CsRb3Br2I2 (I4mm)

This crystal was built from Cs2BrI (P4/mmm; itself made from CsI by substitution) by replacing 75% of the Cs by Rb in an ordered pattern.

How was it computed?
The geometry is from PBEsol (VASP, 450 eV cutoff) under symmetry constraints. Values from the machine-learned potential PET-OMat-S and revPBE (GPAW) follow a separate relaxation.

Computing times, on virtual CPUs of a shared server
Method | k-points | One run
PBEsol (VASP) | 4×4×4 | not given
revPBE (GPAW) | 4×4×4 | 2.8 min on 2 CPUs
PET-OMat-S | n/a | under 1 s on 1 CPU
One run is the wall time to compute the 8-atom cell from scratch, at fixed geometry with those k-points, plus any analysis of its bands, orbitals and charges, which differs between methods.

Spin-orbit coupling is left out of the properties listed below, though the crystal holds I. The formation energy's elemental references include the Br2 molecule and the I2 molecule.

Where are the atoms?
The crystal is tetragonal (I4mm). Its primitive cell in POSCAR format:
CsRb3Br2I2
1.0
-4.2629 4.2629 0
-4.2629 -4.2629 0
4.2629 0 8.5398
Br I Rb Cs
2 2 3 1
Direct
0.2524 0.7524 0.5047
0.7524 0.2524 0.5047
0.9975 0.4975 0.9949
0.4975 0.9975 0.9949
0.3683 0.3683 0.7365
0.869 0.869 0.7381
0.1305 0.1305 0.2609
0.6325 0.6325 0.2651

What does the calculation predict?
Band gap (eV): PBEsol gives 3.40, revPBE gives 3.42
Formation energy (eV/atom): PBEsol gives −1.733, PET-OMat-S gives −1.698, revPBE gives −1.609
Volume per atom (Å³): PBEsol gives 38.80, PET-OMat-S gives 42.67, revPBE gives 46.73
Mean static permittivity: PBEsol gives 8.5
Bulk modulus (GPa): PBEsol gives 15, PET-OMat-S gives 12

In PBEsol the gap is indirect; the valence edge is mainly I p; the conduction edge is mainly Rb s, I s and Br s.

What is known of its stability?
At 0 K, PBEsol finds no imaginary vibration at the zone centre. Its PBEsol energy of mixing from Cs2BrI and Rb2BrI in the P4/mmm structure is +4 meV/atom.